Relaxed structures: WMoSe4

In WMoSe4, one Mo atom in 4 was replaced by Sb or Bi. All runs used one cell of 24 atoms, in which the atoms and the lattice relaxed.

WMoSe4 (P-1), relaxed in PBE+D3(BJ) (GPAW):
{"group": "P-1", "cell": {"a": 3.278, "b": 5.678, "c": 13.16, "alpha": 102.46, "beta": 97.15, "gamma": 90.0}, "sites": [["Mo", "2i", 0.125, 0.7927, 0.25], ["Se", "2i", 0.0592, 0.393, 0.1184], ["Se", "2i", 0.1908, 0.5247, 0.3817], ["Se", "2i", 0.3091, 0.9761, 0.6182], ["Se", "2i", 0.4409, 0.1077, 0.8818], ["W", "2i", 0.375, 0.7092, 0.75]]}

Sb substituting for Mo in WMoSe4 (P-1), 1 in 4, spin-polarized, relaxed in PBE+D3(BJ) (GPAW):
24
Lattice="0 6.722 0.0005 1.1981 3.3606 -5.716 -11.727 -1.6811 -5.4343" pbc="T T T"
Se -9.261 3.361 -9.894
Se -9.26 6.72 -9.894
Mo -7.845 1.68 -8.609
Mo -7.844 5.04 -8.607
Se -3.366 4.948 -7.602
Se -3.371 8.494 -7.601
Se -9.857 1.68 -7.035
Se -9.858 5.041 -7.036
Se -6.635 1.679 -6.36
Se -6.635 5.042 -6.359
W -8.45 -0.001 -5.737
W -8.447 3.361 -5.737
W -2.078 5.003 -5.428
W -2.078 8.44 -5.432
Se -3.937 3.359 -4.922
Se -3.856 6.721 -4.778
Se -0.579 3.358 -4.219
Se -0.711 6.721 -4.12
Se -7.231 -0.001 -3.503
Se -7.232 3.361 -3.502
Sb -2.679 3.368 -2.564
Mo -2.692 6.719 -2.494
Se -1.224 1.589 -1.185
Se -1.22 5.132 -1.182

Bi substituting for Mo in WMoSe4 (P-1), 1 in 4, spin-polarized, relaxed in PBE+D3(BJ) (GPAW):
24
Lattice="0.0001 6.7396 -0.0001 1.2035 3.3699 -5.7399 -11.7444 -1.6852 -5.4489" pbc="T T T"
Se -9.265 3.373 -9.928
Se -9.262 6.737 -9.928
Mo -7.854 1.686 -8.64
Mo -7.849 5.054 -8.639
Se -3.425 4.898 -7.613
Se -3.426 8.582 -7.612
Se -9.866 1.687 -7.059
Se -9.862 5.053 -7.063
Se -6.652 1.683 -6.383
Se -6.65 5.057 -6.382
W -8.464 0 -5.758
W -8.458 3.37 -5.757
W -2.075 4.983 -5.465
W -2.075 8.494 -5.464
Se -3.969 3.369 -4.984
Se -3.833 6.739 -4.802
Se -0.535 3.369 -4.264
Se -0.731 6.739 -4.153
Se -7.248 -0.001 -3.52
Se -7.245 3.371 -3.515
Bi -2.689 3.371 -2.544
Mo -2.697 6.739 -2.497
Se -1.18 1.529 -1.149
Se -1.179 5.21 -1.148
